Relaxed structures: TiS2

Shear strain was applied to TiS2 between [1-100] and [11-20]. The strain is the decrease of the right angle between them, in hundredths of a radian. Only the atoms relaxed in the strained cells.

TiS2 (P-3m1), relaxed in LDA (SIESTA):
{"group": "P-3m1", "cell": {"a": 3.325, "c": 5.429}, "sites": [["S", "2d", "1/3", "2/3", 0.2633], ["Ti", "1a", 0, 0, 0]]}

TiS2 (P-3m1), +1.5% shear strain between [1-100] and [11-20], relaxed in r2SCAN+D3(BJ) (VASP):
{"group": "P-1", "cell": {"a": 3.381, "b": 3.404, "c": 5.684, "alpha": 90.0, "beta": 90.0, "gamma": 119.35}, "sites": [["S", "2i", 0.3334, 0.6652, 0.7528], ["Ti", "1a", 0, 0, 0]]}

TiS2 (P-3m1), +1.5% shear strain between [1-100] and [11-20], relaxed in rev-vdW-DF2 (VASP):
{"group": "P-1", "cell": {"a": 3.363, "b": 3.385, "c": 5.641, "alpha": 90.0, "beta": 90.0, "gamma": 119.35}, "sites": [["S", "2i", 0.3334, 0.6651, 0.747], ["Ti", "1a", 0, 0, 0]]}

TiS2 (P-3m1), +1.5% shear strain between [1-100] and [11-20], relaxed in LDA (SIESTA):
{"group": "P-1", "cell": {"a": 3.303, "b": 3.325, "c": 5.43, "alpha": 90.0, "beta": 90.0, "gamma": 119.35}, "sites": [["S", "2i", 0.3334, 0.6649, 0.7368], ["Ti", "1a", 0, 0, 0]]}

TiS2 (P-3m1), +3% shear strain between [1-100] and [11-20], relaxed in r2SCAN+D3(BJ) (VASP):
{"group": "P-1", "cell": {"a": 3.359, "b": 3.404, "c": 5.684, "alpha": 90.0, "beta": 90.0, "gamma": 118.71}, "sites": [["S", "2i", 0.3335, 0.6638, 0.7527], ["Ti", "1a", 0, 0, 0]]}

TiS2 (P-3m1), +3% shear strain between [1-100] and [11-20], relaxed in rev-vdW-DF2 (VASP):
{"group": "P-1", "cell": {"a": 3.341, "b": 3.385, "c": 5.641, "alpha": 90.0, "beta": 90.0, "gamma": 118.71}, "sites": [["S", "2i", 0.3335, 0.6635, 0.747], ["Ti", "1a", 0, 0, 0]]}

TiS2 (P-3m1), +3% shear strain between [1-100] and [11-20], relaxed in LDA (SIESTA):
{"group": "P-1", "cell": {"a": 3.282, "b": 3.325, "c": 5.43, "alpha": 90.0, "beta": 90.0, "gamma": 118.71}, "sites": [["S", "2i", 0.3335, 0.6632, 0.7368], ["Ti", "1a", 0, 0, 0]]}

TiS2 (P-3m1), +4.5% shear strain between [1-100] and [11-20], relaxed in r2SCAN+D3(BJ) (VASP):
{"group": "P-1", "cell": {"a": 3.337, "b": 3.404, "c": 5.684, "alpha": 90.0, "beta": 90.0, "gamma": 118.05}, "sites": [["S", "2i", 0.3337, 0.6624, 0.7527], ["Ti", "1a", 0, 0, 0]]}

TiS2 (P-3m1), +4.5% shear strain between [1-100] and [11-20], relaxed in rev-vdW-DF2 (VASP):
{"group": "P-1", "cell": {"a": 3.319, "b": 3.386, "c": 5.641, "alpha": 90.0, "beta": 90.0, "gamma": 118.05}, "sites": [["S", "2i", 0.3337, 0.6619, 0.747], ["Ti", "1a", 0, 0, 0]]}

TiS2 (P-3m1), +4.5% shear strain between [1-100] and [11-20], relaxed in LDA (SIESTA):
{"group": "P-1", "cell": {"a": 3.26, "b": 3.326, "c": 5.43, "alpha": 90.0, "beta": 90.0, "gamma": 118.05}, "sites": [["S", "2i", 0.3337, 0.6615, 0.7367], ["Ti", "1a", 0, 0, 0]]}
